Relaxed structures: Al2O3

One point defect at a time was put into Al2O3: O vacancy (site 1 of 3); O vacancy (site 2 of 3); O interstitial. The perfect cell has 30 atoms. Its lattice was held, and the atoms relaxed.

A neutral O interstitial in Al2O3 (C2/m), 30-atom cell, relaxed in PBEsol (VASP):
31
Lattice="-1.3686 2.921 5.4687 -4.5357 1.4605 -5.4662 -5.9043 -4.3815 0.0025" pbc="T T T"
O -5.027 -0.045 -4.036
Al -9.089 -1.433 -3.694
O -7.213 -1.507 -3.169
O -9.156 0.009 -2.416
O -3.271 1.477 -2.305
Al -7.271 0.053 -1.886
Al -7.316 -3.029 -1.828
O -5.477 0.001 -1.443
O -5.499 2.92 -1.398
Al -4.589 -1.491 -1.121
Al -10.372 -0.055 -1.064
Al -4.565 1.465 -1.072
O -7.393 -1.497 -0.745
O -7.65 1.441 -0.665
O -1.778 -0.009 -0.599
O -8.715 -0.955 -0.1
O -4.186 -1.483 0.585
O -4.25 1.419 0.647
O -10.363 0.013 0.709
Al -7.372 -1.439 1.136
Al -1.334 0.001 1.093
Al -7.298 1.423 1.052
O -6.404 -2.872 1.431
O -6.369 -0.028 1.39
Al -4.527 -0.03 1.728
Al -4.577 2.874 1.792
O -2.651 0.005 2.326
O -8.617 -1.51 2.418
O -4.663 1.431 3.11
Al -2.808 1.453 3.73
O -6.849 -0.063 4.039
